Relaxed structures: Pb3SnRu2O9

Biaxial strain was applied to Pb3SnRu2O9 in the (110) plane. Positive strain is tensile. The atoms and the rest of the lattice relaxed, so that the only stress is the imposed one.

Pb3SnRu2O9 (P4/mmm), +0.5% biaxial strain in the (110) plane, spin-polarized, relaxed in PBEsol (VASP):
{"group": "Cmmm", "cell": {"a": 5.612, "b": 5.666, "c": 12.002}, "sites": [["O", "2b", 0, 0.5, 0], ["O", "4f", 0.25, 0.25, 0.5], ["O", "4l", 0, 0.5, 0.3256], ["O", "8m", 0.25, 0.25, 0.1635], ["Pb", "2a", 0, 0, 0], ["Pb", "4k", 0, 0, 0.3236], ["Ru", "4l", 0, 0.5, 0.1615], ["Sn", "2c", 0, 0.5, 0.5]]}

Pb3SnRu2O9 (P4/mmm), +1% biaxial strain in the (110) plane, spin-polarized, relaxed in PBEsol (VASP):
{"group": "Cmmm", "cell": {"a": 5.587, "b": 5.694, "c": 12.061}, "sites": [["O", "2b", 0, 0.5, 0], ["O", "4f", 0.25, 0.25, 0.5], ["O", "4l", 0, 0.5, 0.3254], ["O", "8m", 0.25, 0.25, 0.1635], ["Pb", "2a", 0, 0, 0], ["Pb", "4k", 0, 0, 0.3234], ["Ru", "4l", 0, 0.5, 0.1614], ["Sn", "2c", 0, 0.5, 0.5]]}

Pb3SnRu2O9 (P4/mmm), +1.5% biaxial strain in the (110) plane, spin-polarized, relaxed in PBEsol (VASP):
{"group": "Cmmm", "cell": {"a": 5.561, "b": 5.722, "c": 12.121}, "sites": [["O", "2b", 0, 0.5, 0], ["O", "4f", 0.25, 0.25, 0.5], ["O", "4l", 0, 0.5, 0.3252], ["O", "8m", 0.25, 0.25, 0.1635], ["Pb", "2a", 0, 0, 0], ["Pb", "4k", 0, 0, 0.3233], ["Ru", "4l", 0, 0.5, 0.1614], ["Sn", "2c", 0, 0.5, 0.5]]}

Pb3SnRu2O9 (P4/mmm), +1.5% biaxial strain in the (110) plane, other dimensions held, spin-polarized, relaxed in PBEsol (VASP):
{"group": "Cmmm", "cell": {"a": 5.638, "b": 5.722, "c": 12.121}, "sites": [["O", "2b", 0, 0.5, 0], ["O", "4f", 0.25, 0.25, 0.5], ["O", "4l", 0, 0.5, 0.3251], ["O", "8m", 0.25, 0.25, 0.1632], ["Pb", "2a", 0, 0, 0], ["Pb", "4k", 0, 0, 0.323], ["Ru", "4l", 0, 0.5, 0.1612], ["Sn", "2c", 0, 0.5, 0.5]]}
